Relaxed structures: TiAl3

In TiAl3, every Al atom was replaced by In or Pt. Each began in the structure of TiAl3, and the atoms and the lattice relaxed within its symmetry.

TiAl3 (I4/mmm), relaxed in revTPSS (VASP):
{"group": "I4/mmm", "cell": {"a": 3.815, "c": 8.551}, "sites": [["Al", "2b", 0, 0, 0.5], ["Al", "4d", 0, 0.5, 0.25], ["Ti", "2a", 0, 0, 0]]}

TiIn3 (I4/mmm), relaxed in LDA (Quantum ESPRESSO):
{"group": "I4/mmm", "cell": {"a": 4.103, "c": 9.401}, "sites": [["In", "2b", 0, 0, 0.5], ["In", "4d", 0, 0.5, 0.25], ["Ti", "2a", 0, 0, 0]]}

TiIn3 (I4/mmm), relaxed in revTPSS (VASP):
{"group": "I4/mmm", "cell": {"a": 4.157, "c": 9.457}, "sites": [["In", "2b", 0, 0, 0.5], ["In", "4d", 0, 0.5, 0.25], ["Ti", "2a", 0, 0, 0]]}

TiIn3 (I4/mmm), relaxed in rMS-RPBEl (VASP):
{"group": "I4/mmm", "cell": {"a": 4.2, "c": 9.609}, "sites": [["In", "2b", 0, 0, 0.5], ["In", "4d", 0, 0.5, 0.25], ["Ti", "2a", 0, 0, 0]]}

TiIn3 (I4/mmm), relaxed in HSE06 (our DFT code):
{"group": "I4/mmm", "cell": {"a": 4.175, "c": 9.612}, "sites": [["In", "2b", 0, 0, 0.5], ["In", "4d", 0, 0.5, 0.25], ["Ti", "2a", 0, 0, 0]]}

TiIn3 (I4/mmm), relaxed in HSE12s (our DFT code):
{"group": "I4/mmm", "cell": {"a": 4.174, "c": 9.614}, "sites": [["In", "2b", 0, 0, 0.5], ["In", "4d", 0, 0.5, 0.25], ["Ti", "2a", 0, 0, 0]]}

TiIn3 (I4/mmm), relaxed in rev-vdW-DF2 (CP2K):
{"group": "I4/mmm", "cell": {"a": 4.213, "c": 9.664}, "sites": [["In", "2b", 0, 0, 0.5], ["In", "4d", 0, 0.5, 0.25], ["Ti", "2a", 0, 0, 0]]}

TiPt3 (I4/mmm), relaxed in LDA (Quantum ESPRESSO):
{"group": "I4/mmm", "cell": {"a": 3.85, "c": 7.847}, "sites": [["Pt", "2b", 0, 0, 0.5], ["Pt", "4d", 0, 0.5, 0.25], ["Ti", "2a", 0, 0, 0]]}

TiPt3 (I4/mmm), relaxed in revTPSS (VASP):
{"group": "I4/mmm", "cell": {"a": 3.879, "c": 7.912}, "sites": [["Pt", "2b", 0, 0, 0.5], ["Pt", "4d", 0, 0.5, 0.25], ["Ti", "2a", 0, 0, 0]]}

TiPt3 (I4/mmm), relaxed in rMS-RPBEl (VASP):
{"group": "I4/mmm", "cell": {"a": 3.884, "c": 7.923}, "sites": [["Pt", "2b", 0, 0, 0.5], ["Pt", "4d", 0, 0.5, 0.25], ["Ti", "2a", 0, 0, 0]]}

TiPt3 (I4/mmm), relaxed in HSE06 (our DFT code):
{"group": "I4/mmm", "cell": {"a": 3.884, "c": 7.945}, "sites": [["Pt", "2b", 0, 0, 0.5], ["Pt", "4d", 0, 0.5, 0.25], ["Ti", "2a", 0, 0, 0]]}

TiPt3 (I4/mmm), relaxed in HSE12s (our DFT code):
{"group": "I4/mmm", "cell": {"a": 3.877, "c": 7.93}, "sites": [["Pt", "2b", 0, 0, 0.5], ["Pt", "4d", 0, 0.5, 0.25], ["Ti", "2a", 0, 0, 0]]}

TiPt3 (I4/mmm), relaxed in rev-vdW-DF2 (CP2K):
{"group": "I4/mmm", "cell": {"a": 3.912, "c": 7.96}, "sites": [["Pt", "2b", 0, 0, 0.5], ["Pt", "4d", 0, 0.5, 0.25], ["Ti", "2a", 0, 0, 0]]}

TiPt3 (I4/mmm), held on the lattice of TiAl3, relaxed in r2SCAN (our DFT code):
{"group": "I4/mmm", "cell": {"a": 3.823, "c": 8.566}, "sites": [["Pt", "2b", 0, 0, 0.5], ["Pt", "4d", 0, 0.5, 0.25], ["Ti", "2a", 0, 0, 0]]}

TiPt3 (I4/mmm), held on the lattice of TiAl3, relaxed in PBEsol (our DFT code):
{"group": "I4/mmm", "cell": {"a": 3.815, "c": 8.556}, "sites": [["Pt", "2b", 0, 0, 0.5], ["Pt", "4d", 0, 0.5, 0.25], ["Ti", "2a", 0, 0, 0]]}

TiPt3 (I4/mmm), held on the lattice of TiAl3, relaxed in LDA (Quantum ESPRESSO):
{"group": "I4/mmm", "cell": {"a": 3.777, "c": 8.484}, "sites": [["Pt", "2b", 0, 0, 0.5], ["Pt", "4d", 0, 0.5, 0.25], ["Ti", "2a", 0, 0, 0]]}

TiPt3 (I4/mmm), held on the lattice of TiAl3, relaxed in revTPSS (VASP):
{"group": "I4/mmm", "cell": {"a": 3.815, "c": 8.551}, "sites": [["Pt", "2b", 0, 0, 0.5], ["Pt", "4d", 0, 0.5, 0.25], ["Ti", "2a", 0, 0, 0]]}

TiPt3 (I4/mmm), held on the lattice of TiAl3, relaxed in rMS-RPBEl (VASP):
{"group": "I4/mmm", "cell": {"a": 3.855, "c": 8.631}, "sites": [["Pt", "2b", 0, 0, 0.5], ["Pt", "4d", 0, 0.5, 0.25], ["Ti", "2a", 0, 0, 0]]}

TiPt3 (I4/mmm), held on the lattice of TiAl3, relaxed in HSE06 (our DFT code):
{"group": "I4/mmm", "cell": {"a": 3.817, "c": 8.601}, "sites": [["Pt", "2b", 0, 0, 0.5], ["Pt", "4d", 0, 0.5, 0.25], ["Ti", "2a", 0, 0, 0]]}

TiPt3 (I4/mmm), held on the lattice of TiAl3, relaxed in HSE12s (our DFT code):
{"group": "I4/mmm", "cell": {"a": 3.813, "c": 8.592}, "sites": [["Pt", "2b", 0, 0, 0.5], ["Pt", "4d", 0, 0.5, 0.25], ["Ti", "2a", 0, 0, 0]]}

TiPt3 (I4/mmm), held on the lattice of TiAl3, relaxed in rev-vdW-DF2 (CP2K):
{"group": "I4/mmm", "cell": {"a": 3.838, "c": 8.618}, "sites": [["Pt", "2b", 0, 0, 0.5], ["Pt", "4d", 0, 0.5, 0.25], ["Ti", "2a", 0, 0, 0]]}
